Relaxed structures: GeSc2Se2Te2

Hydrostatic pressure was applied to GeSc2Se2Te2. The atoms and the lattice relaxed at each pressure.

GeSc2Se2Te2 (R3m), unstable to distortion according to a learned potential, relaxed in PBE+D3(BJ) (VASP):
{"group": "R3m", "cell": {"a": 3.75, "c": 45.994}, "sites": [["Ge", "3a", 0, 0, 0.0054], ["Sc", "3a", 0, 0, 0.1301], ["Sc", "3a", 0, 0, 0.8617], ["Se", "3a", 0, 0, 0.4334], ["Se", "3a", 0, 0, 0.7037], ["Te", "3a", 0, 0, 0.2989], ["Te", "3a", 0, 0, 0.5666]]}

GeSc2Se2Te2 (R3m), at 1 GPa, relaxed in PBE+D3(BJ) (VASP):
{"group": "R3m", "cell": {"a": 3.717, "c": 45.188}, "sites": [["Ge", "3a", 0, 0, 0.9943], ["Sc", "3a", 0, 0, 0.1387], ["Sc", "3a", 0, 0, 0.8697], ["Se", "3a", 0, 0, 0.2954], ["Se", "3a", 0, 0, 0.5674], ["Te", "3a", 0, 0, 0.4326], ["Te", "3a", 0, 0, 0.7018]]}

GeSc2Se2Te2 (R3m), at 2 GPa, relaxed in PBE+D3(BJ) (VASP):
{"group": "R3m", "cell": {"a": 3.689, "c": 44.579}, "sites": [["Ge", "3a", 0, 0, 0.9941], ["Sc", "3a", 0, 0, 0.1391], ["Sc", "3a", 0, 0, 0.8695], ["Se", "3a", 0, 0, 0.2948], ["Se", "3a", 0, 0, 0.5679], ["Te", "3a", 0, 0, 0.4321], ["Te", "3a", 0, 0, 0.7024]]}

GeSc2Se2Te2 (R3m), at 3 GPa, relaxed in PBE+D3(BJ) (VASP):
{"group": "R3m", "cell": {"a": 3.656, "c": 44.238}, "sites": [["Ge", "3a", 0, 0, 0.9938], ["Sc", "3a", 0, 0, 0.1396], ["Sc", "3a", 0, 0, 0.8693], ["Se", "3a", 0, 0, 0.2942], ["Se", "3a", 0, 0, 0.5684], ["Te", "3a", 0, 0, 0.4317], ["Te", "3a", 0, 0, 0.703]]}
